Computed properties of Mg2AgBiO4 (Pmc21)

The starting structure is that of SrZnO2 (Pnma), with Zn replaced by equal parts of Ag and Bi and Sr replaced by Mg in one ordered arrangement.

PBEsol: plane-wave DFT (VASP), gave the structure
MACE-MPA-0: machine-learned potential, relaxed for itself

Computing times, on virtual CPUs of a shared server
Method | k-points | One run
PBEsol (VASP) | 10×3×5 | 5.2 min on 2 CPUs
MACE-MPA-0 | n/a | under 1 s on 1 CPU
One run is the wall time to compute the 16-atom cell from scratch, at fixed geometry with those k-points, plus any analysis of its bands, orbitals and charges, which differs between methods.

A machine-learned potential finds that this structure, once disturbed, distorts and gains at least 29 meV per atom. The density of states is a broadened average over interpolated bands, and can be 20% or more from the value at the Fermi level itself.

data_Mg2AgBiO4
_symmetry_space_group_name_H-M 'Pmc21'
_symmetry_Int_Tables_number 26
_cell_length_a 3.085
_cell_length_b 11.36
_cell_length_c 6.107
_cell_angle_alpha 90
_cell_angle_beta 90
_cell_angle_gamma 90
loop_
_atom_site_label
_atom_site_fract_x
_atom_site_fract_y
_atom_site_fract_z
O1 0.5 0.1986 0.3467
O2 0 0.7001 0.183
O3 0.5 0.0359 0.6583
O4 0 0.4362 0.3035
Mg1 0.5 0.3622 0.4758
Mg2 0 0.14 0.5326
Ag1 0 0.6141 0.48
Bi1 0.5 0.1394 0.02

At 0 K, MACE-MPA-0 finds no imaginary vibration in a supercell of 32 atoms.

Property | PBEsol | MACE-MPA-0
Formation energy (eV/atom) | −1.537 | −1.612
Volume per atom (Å³) | 13.38 | 14.05
Bulk modulus (GPa) | n/a | 85
Density of states within 0.4 eV of E_F (states/eV per atom) | 0.27 | n/a

It has no band gap in PBEsol, and the states at the Fermi level are mainly O p and Ag d.